Relaxed structures from a DFT study of P on Nb's site in LiNbO3 (R3c)

They can include metastable forms and reference structures, such as a clean host or a free molecule. Learned potentials proposed many of the starting structures, and made any amorphous part.

A periodic cell (Li16Nb15O48P, charge +3, net moment 1 μB), relaxed in DD-RSH-CAM:
80
Lattice="-5.1376 -8.8986 0 -10.2753 0 0 -5.1376 -2.9662 -9.2559" pbc="T T T"
Li -7.85 -7.465 -9.232
Li -10.249 -3.07 -9.241
Nb -17.892 -10.402 -8.563
Nb -13.016 -10.221 -8.645
Nb -15.487 -6.101 -8.607
Nb -10.282 -5.936 -8.542
O -6.951 -2.977 -8.119
O -14.528 -10.573 -7.655
O -14.409 -7.263 -7.656
O -9.707 -4.388 -7.663
O -17.43 -8.891 -7.632
O -12.217 -8.935 -7.619
O -9.25 -7.188 -7.622
O -11.894 -6.218 -7.649
O -6.734 -6.14 -7.59
O -14.797 -4.414 -7.59
O -11.855 -2.771 -7.61
O -9.358 -10.669 -7.413
Li -7.743 -4.437 -7.086
Li -10.312 -8.774 -6.98
Li -15.444 -8.923 -6.85
Li -12.776 -4.514 -6.941
O -5.322 -3.872 -6.543
Nb -12.862 -7.427 -6.211
Nb -7.706 -7.401 -6.175
Nb -10.238 -2.984 -6.205
P -4.592 -2.508 -6.122
O -13.419 -5.866 -5.352
O -8.555 -3.256 -5.369
O -13.648 -2.946 -5.359
O -10.727 -10.596 -5.34
O -15.959 -10.37 -5.31
O -13.852 -8.699 -5.314
O -8.729 -8.672 -5.295
O -16.363 -7.673 -5.332
O -11.229 -7.738 -5.343
O -8.266 -5.845 -5.299
O -11.261 -4.26 -5.322
Li -10.325 -6 -4.83
Li -7.652 -1.553 -4.641
Li -17.856 -10.301 -4.536
Li -15.307 -6.095 -4.527
Nb -15.394 -8.919 -3.88
Nb -10.249 -8.89 -3.86
Nb -12.838 -4.441 -3.894
Nb -7.905 -4.438 -3.798
O -6.705 -5.668 -3.118
O -4.206 -4.658 -3.098
O -11.889 -9.165 -3.044
O -6.747 -9.16 -3.026
O -14.814 -7.359 -3.031
O -9.688 -7.351 -2.989
O -11.888 -5.761 -2.973
O -12.246 -2.94 -3.009
O -7.141 -2.943 -3.032
O -9.266 -1.293 -2.978
O -4.125 -1.28 -2.991
O -9.46 -4.606 -2.909
Li -12.938 -7.466 -2.385
Li -7.631 -7.449 -2.394
Li -5.186 -2.964 -2.356
Li -10.354 -2.843 -2.335
Nb -10.383 -5.971 -1.627
Nb -5.167 -5.915 -1.596
Nb -7.731 -1.471 -1.558
Nb -2.59 -1.496 -1.566
O -6.235 -7.153 -0.791
O -13.49 -8.859 -0.663
O -8.348 -8.843 -0.729
O -11.311 -7.27 -0.659
O -8.721 -6.099 -0.733
O -5.752 -4.382 -0.72
O -3.588 -2.779 -0.686
O -11.227 -1.798 -0.738
O -6.112 -1.712 -0.7
O -13.863 -6.201 -0.646
O -10.985 -4.488 -0.628
O -8.738 -2.741 -0.621
Li -7.671 -4.335 -0.007
Li -0.127 -0.049 -0.034

A periodic cell (Li16Nb15O48P, charge +3, atomic moments summing to 0.8 μB), relaxed in r2SCAN:
80
Lattice="-5.1376 -8.8986 0 -10.2753 0 0 -5.1376 -2.9662 -9.2559" pbc="T T T"
Li -7.839 -7.471 -9.207
Li -12.817 -7.345 -9.228
Li -10.246 -3.048 -9.211
Nb -17.909 -10.414 -8.571
Nb -12.963 -10.248 -8.606
Nb -15.49 -6.107 -8.612
Nb -10.286 -5.936 -8.549
O -6.961 -3.024 -8.102
O -14.576 -10.531 -7.658
O -14.42 -7.346 -7.655
O -11.953 -6.16 -7.651
O -9.64 -4.37 -7.671
O -17.365 -8.879 -7.631
O -12.131 -8.895 -7.609
O -9.264 -7.256 -7.63
O -6.79 -6.09 -7.59
O -14.798 -4.414 -7.57
O -11.878 -2.852 -7.609
O -9.426 -10.648 -7.433
Li -10.288 -8.786 -6.95
Li -7.743 -4.434 -7.042
Li -12.806 -4.502 -6.911
Li -15.449 -8.922 -6.848
O -5.385 -3.878 -6.519
Nb -12.868 -7.42 -6.21
Nb -7.7 -7.406 -6.189
Nb -10.237 -2.976 -6.217
P -4.638 -2.485 -6.12
O -13.51 -5.832 -5.366
O -8.49 -3.207 -5.391
O -13.672 -2.923 -5.375
O -10.8 -10.582 -5.344
O -16.038 -10.341 -5.324
O -13.817 -8.787 -5.32
O -8.707 -8.764 -5.309
O -11.176 -7.684 -5.342
O -16.301 -7.615 -5.341
O -8.335 -5.827 -5.309
O -11.265 -4.312 -5.329
Li -10.314 -5.985 -4.778
Li -7.633 -1.545 -4.639
Li -17.874 -10.309 -4.524
Li -15.337 -6.046 -4.533
Nb -15.387 -8.916 -3.89
Nb -10.247 -8.887 -3.873
Nb -12.84 -4.456 -3.905
Nb -7.9 -4.426 -3.812
O -6.701 -5.735 -3.142
O -4.268 -4.601 -3.101
O -11.942 -9.11 -3.047
O -6.794 -9.105 -3.024
O -14.742 -7.335 -3.045
O -9.596 -7.332 -3.006
O -11.898 -5.828 -2.992
O -12.189 -2.91 -3.035
O -7.055 -2.919 -3.039
O -9.276 -1.375 -2.999
O -4.145 -1.346 -2.99
O -9.501 -4.553 -2.92
Li -12.915 -7.456 -2.35
Li -7.631 -7.426 -2.364
Li -5.172 -2.962 -2.331
Li -10.349 -2.864 -2.322
Nb -10.342 -5.989 -1.617
Nb -5.157 -5.913 -1.612
Nb -7.725 -1.47 -1.57
Nb -2.571 -1.514 -1.579
O -6.204 -7.231 -0.788
O -11.157 -1.756 -0.753
O -13.575 -8.846 -0.666
O -8.407 -8.824 -0.734
O -11.281 -7.355 -0.669
O -13.804 -6.16 -0.655
O -8.649 -6.045 -0.735
O -5.829 -4.367 -0.729
O -3.562 -2.858 -0.698
O -6.05 -1.66 -0.713
O -11.065 -4.483 -0.645
O -8.712 -2.803 -0.609
Li -0.121 -0.036 -0.007
